Zr3Ga5 (Pmmm)

Zr3Ga5 was built from Ti3Ga5 (Pmmm) by replacing Ti by Zr.

r2SCAN: meta-GGA DFT (VASP), gave the structure
PBEsol: plane-wave DFT (GPAW), relaxed for itself
SevenNet-l3i5: machine-learned potential, relaxed for itself

Computing times, on virtual CPUs of a shared Intel Xeon server
Method | k-points | One run
r2SCAN (VASP) | 10×10×5 | not given
r2SCAN (GPAW) | 10×10×5 | 4.8 min on 8 CPUs
PBEsol (GPAW) | 10×10×5 | 2.5 min on 6 CPUs
MVS (VASP) | 10×10×5 | not given
SevenNet-l3i5 | n/a | under 1 s on 1 CPU
One run is the wall time to compute the 8-atom cell from scratch, at fixed geometry with those k-points, plus any analysis of its bands, orbitals and charges, which differs between methods.

The density of states is a broadened average over interpolated bands, and can be 20% or more from the value at the Fermi level itself.

The crystal is orthorhombic (Pmmm). Its primitive cell in extended XYZ format, in Å:
8
Lattice="3.9873 0 0 0 4.1626 0 0 0 8.6857" pbc="T T T"
Zr 0 0 0
Zr 1.994 0 2.404
Zr 1.994 0 6.281
Ga 0 0 4.343
Ga 1.994 2.081 0
Ga 1.994 2.081 4.343
Ga 0 2.081 2.04
Ga 0 2.081 6.646

Property | Method and value
Formation energy (eV/atom) | r2SCAN gives −0.589, PBEsol gives −0.605, SevenNet-l3i5 gives −0.545
Volume per atom (Å³) | r2SCAN gives 18.02, PBEsol gives 17.59, SevenNet-l3i5 gives 18.38
Bulk modulus (GPa) | SevenNet-l3i5 gives 104
Density of states at E_F (states/eV per atom) | r2SCAN gives 0.46, PBEsol gives 0.50

It has no band gap in r2SCAN, and the states at the Fermi level are mainly Zr d.

At 0 K, SevenNet-l3i5 finds it unstable, with imaginary vibration in a supercell of 32 atoms (down to 40i cm⁻¹).